Relaxed structures: CuAuSn

In CuAuSn, one Cu atom in 10 was replaced by Li or Pd. All runs used one cell of 30 atoms, in which the atoms and the lattice relaxed.

CuAuSn (I4/mmm), relaxed in HSE06:
{"group": "I4/mmm", "cell": {"a": 4.109, "c": 12.979}, "sites": [["Au", "4e", 0, 0, 0.131], ["Cu", "4c", 0, 0.5, 0], ["Sn", "4e", 0, 0, 0.3423]]}

CuAuSn (I4/mmm), relaxed in HISS:
{"group": "I4/mmm", "cell": {"a": 4.095, "c": 12.943}, "sites": [["Au", "4e", 0, 0, 0.1317], ["Cu", "4c", 0, 0.5, 0], ["Sn", "4e", 0, 0, 0.3425]]}

Li substituting for Cu in CuAuSn (I4/mmm), 1 in 10, relaxed in r2SCAN:
{"group": "C2/m", "cell": {"a": 12.984, "b": 12.834, "c": 9.192, "beta": 134.79}, "sites": [["Au", "4g", 0, 0.3657, 0], ["Au", "8j", 0.1014, 0.131, 0.4038], ["Au", "8j", 0.201, 0.372, 0.8013], ["Cu", "2d", 0, 0.5, 0.5], ["Cu", "4i", 0.0981, 0, 0.8944], ["Cu", "4i", 0.1076, 0.5, 0.9162], ["Cu", "4i", 0.1971, 0.5, 0.2957], ["Cu", "4i", 0.2024, 0, 0.3077], ["Li", "2c", 0, 0, 0.5], ["Sn", "4g", 0, 0.1519, 0], ["Sn", "8j", 0.0971, 0.3461, 0.3965], ["Sn", "8j", 0.1994, 0.1589, 0.7998]]}

Li substituting for Cu in CuAuSn (I4/mmm), 1 in 10, relaxed in PBEsol:
{"group": "C2/m", "cell": {"a": 12.862, "b": 12.826, "c": 9.104, "beta": 134.78}, "sites": [["Au", "4g", 0, 0.3666, 0], ["Au", "8j", 0.1015, 0.1298, 0.4034], ["Au", "8j", 0.2006, 0.3722, 0.801], ["Cu", "2d", 0, 0.5, 0.5], ["Cu", "4i", 0.0988, 0, 0.896], ["Cu", "4i", 0.1064, 0.5, 0.9139], ["Cu", "4i", 0.1966, 0.5, 0.2956], ["Cu", "4i", 0.2025, 0, 0.3065], ["Li", "2c", 0, 0, 0.5], ["Sn", "4g", 0, 0.1535, 0], ["Sn", "8j", 0.0976, 0.3443, 0.3973], ["Sn", "8j", 0.1992, 0.1595, 0.7996]]}

Li substituting for Cu in CuAuSn (I4/mmm), 1 in 10, relaxed in HSE06:
{"group": "C2/m", "cell": {"a": 12.931, "b": 13.02, "c": 9.163, "beta": 134.67}, "sites": [["Au", "4g", 0, 0.3668, 0], ["Au", "8j", 0.1011, 0.1304, 0.4035], ["Au", "8j", 0.2009, 0.3711, 0.8006], ["Cu", "2d", 0, 0.5, 0.5], ["Cu", "4i", 0.0983, 0, 0.897], ["Cu", "4i", 0.1036, 0.5, 0.9084], ["Cu", "4i", 0.1972, 0.5, 0.2965], ["Cu", "4i", 0.2009, 0, 0.3046], ["Li", "2c", 0, 0, 0.5], ["Sn", "4g", 0, 0.1564, 0], ["Sn", "8j", 0.0979, 0.3421, 0.3981], ["Sn", "8j", 0.1997, 0.161, 0.801]]}

Li substituting for Cu in CuAuSn (I4/mmm), 1 in 10, relaxed in HISS:
{"group": "C2/m", "cell": {"a": 12.883, "b": 12.986, "c": 9.136, "beta": 134.64}, "sites": [["Au", "4g", 0, 0.3662, 0], ["Au", "8j", 0.1012, 0.1312, 0.4038], ["Au", "8j", 0.2012, 0.3707, 0.8007], ["Cu", "2d", 0, 0.5, 0.5], ["Cu", "4i", 0.0979, 0, 0.8969], ["Cu", "4i", 0.1034, 0.5, 0.9079], ["Cu", "4i", 0.1971, 0.5, 0.2966], ["Cu", "4i", 0.2006, 0, 0.3047], ["Li", "2c", 0, 0, 0.5], ["Sn", "4g", 0, 0.1562, 0], ["Sn", "8j", 0.0977, 0.3423, 0.398], ["Sn", "8j", 0.2, 0.161, 0.8017]]}

Pd substituting for Cu in CuAuSn (I4/mmm), 1 in 10, relaxed in r2SCAN:
{"group": "C2/m", "cell": {"a": 12.931, "b": 12.865, "c": 9.16, "beta": 134.28}, "sites": [["Au", "4h", 0, 0.1239, 0.5], ["Au", "8j", 0.1005, 0.3664, 0.8989], ["Au", "8j", 0.2099, 0.1367, 0.3112], ["Cu", "2b", 0, 0.5, 0], ["Cu", "4i", 0.0945, 0.5, 0.3999], ["Cu", "4i", 0.1089, 0, 0.4026], ["Cu", "4i", 0.1937, 0.5, 0.7897], ["Cu", "4i", 0.2068, 0, 0.8079], ["Pd", "2a", 0, 0, 0], ["Sn", "4h", 0, 0.3385, 0.5], ["Sn", "8j", 0.0977, 0.1519, 0.8987], ["Sn", "8j", 0.198, 0.3481, 0.2975]]}

Pd substituting for Cu in CuAuSn (I4/mmm), 1 in 10, relaxed in PBEsol:
{"group": "C2/m", "cell": {"a": 12.806, "b": 12.847, "c": 9.074, "beta": 134.25}, "sites": [["Au", "4h", 0, 0.1227, 0.5], ["Au", "8j", 0.1002, 0.3671, 0.8984], ["Au", "8j", 0.2097, 0.1361, 0.3108], ["Cu", "2b", 0, 0.5, 0], ["Cu", "4i", 0.0946, 0.5, 0.4005], ["Cu", "4i", 0.1088, 0, 0.4018], ["Cu", "4i", 0.194, 0.5, 0.7898], ["Cu", "4i", 0.2066, 0, 0.8091], ["Pd", "2a", 0, 0, 0], ["Sn", "4h", 0, 0.3367, 0.5], ["Sn", "8j", 0.0975, 0.1532, 0.8987], ["Sn", "8j", 0.1984, 0.3471, 0.2975]]}

Pd substituting for Cu in CuAuSn (I4/mmm), 1 in 10, relaxed in HSE06:
{"group": "C2/m", "cell": {"a": 12.882, "b": 13.029, "c": 9.128, "beta": 134.12}, "sites": [["Au", "4h", 0, 0.125, 0.5], ["Au", "8j", 0.1012, 0.3654, 0.9003], ["Au", "8j", 0.2101, 0.1359, 0.3115], ["Cu", "2b", 0, 0.5, 0], ["Cu", "4i", 0.0941, 0.5, 0.3963], ["Cu", "4i", 0.1089, 0, 0.4043], ["Cu", "4i", 0.1944, 0.5, 0.7921], ["Cu", "4i", 0.2055, 0, 0.8078], ["Pd", "2a", 0, 0, 0], ["Sn", "4h", 0, 0.3365, 0.5], ["Sn", "8j", 0.096, 0.1537, 0.8987], ["Sn", "8j", 0.1987, 0.3447, 0.2977]]}

Pd substituting for Cu in CuAuSn (I4/mmm), 1 in 10, relaxed in HISS:
{"group": "C2/m", "cell": {"a": 12.826, "b": 13.004, "c": 9.091, "beta": 134.08}, "sites": [["Au", "4h", 0, 0.1263, 0.5], ["Au", "8j", 0.1015, 0.3648, 0.9006], ["Au", "8j", 0.2098, 0.1366, 0.3114], ["Cu", "2b", 0, 0.5, 0], ["Cu", "4i", 0.0947, 0.5, 0.396], ["Cu", "4i", 0.109, 0, 0.4051], ["Cu", "4i", 0.1946, 0.5, 0.7922], ["Cu", "4i", 0.2046, 0, 0.8075], ["Pd", "2a", 0, 0, 0], ["Sn", "4h", 0, 0.3373, 0.5], ["Sn", "8j", 0.0957, 0.1536, 0.8986], ["Sn", "8j", 0.1988, 0.3449, 0.2976]]}
